Computed properties of Mg2LuAg (F-43m)

Mg2LuAg was modelled from Mg2LaAg (F-43m) by replacing La by Lu.

Method
We optimised the atoms and lattice with plane-wave r2SCAN in our DFT code, keeping the symmetry. For comparison we relaxed it with the hybrid HSE06 (our DFT code).

Computing times, on virtual CPUs of a shared AMD EPYC server
Method | k-points | One run
r2SCAN (our DFT code) | 9×9×9 | 28 s on 1 CPU
MS2 (GPAW) | 9×9×9 | not given
HSE06 (our DFT code) | 7×7×7 | 44 s on 4 CPUs
One run is the wall time to compute the 4-atom cell from scratch, at fixed geometry with those k-points, plus any analysis of its bands, orbitals and charges, which differs between methods.

The plasma energy is the unscreened one, from the bands' slopes on the Fermi surface, which was sampled on a fine grid of its own, and not on the k-mesh. It is not the plasmon's energy, which is shifted by transitions between bands. Among metals that have been measured, Drude fits to optical data mostly come within 10% of such values for simple and noble metals. They are up to about 40% lower for transition metals and their compounds, and lower still for strongly correlated ones. The resistivity is only the part that phonons cause in a perfect, ordered crystal, by the Boltzmann equation with harmonic phonons and no thermal expansion. In tests, half of 74 compounds measured 1.1 to 2 times r2SCAN's value, or 1.2 to 2.1 times PBEsol's, in part from their defects. A quarter measured more, carbides often several times as much, and a few about a third less than was computed. HSE06 tends to make a metal's bands too wide and its moments too large, so a GGA is often nearer to measurement.

Structure
The crystal is cubic, F-43m (No. 216), with a = 6.983 Å. Its sites are Mg 4b (0, 0, 1/2), 4c (1/4, 1/4, 1/4); Ag 4d (1/4, 1/4, 3/4); Lu 4a (0, 0, 0).

Stability
At 0 K, r2SCAN finds no imaginary vibration in a supercell of 32 atoms, though the machine-learned potential SevenNet-l3i5 finds a vibration that is very soft or unstable.

Properties
Property | r2SCAN | HSE06
Formation energy (eV/atom) | −0.137 | −0.141
Volume per atom (Å³) | 21.28 | 21.84
Resistivity from phonons at 300 K (mean over directions), in μΩ cm | 17.7 | n/a
Drude plasma energy (mean over directions), in eV | 4.59 | n/a

It has no band gap in r2SCAN, and the states at the Fermi level are mainly Lu d. It has none in HSE06 either.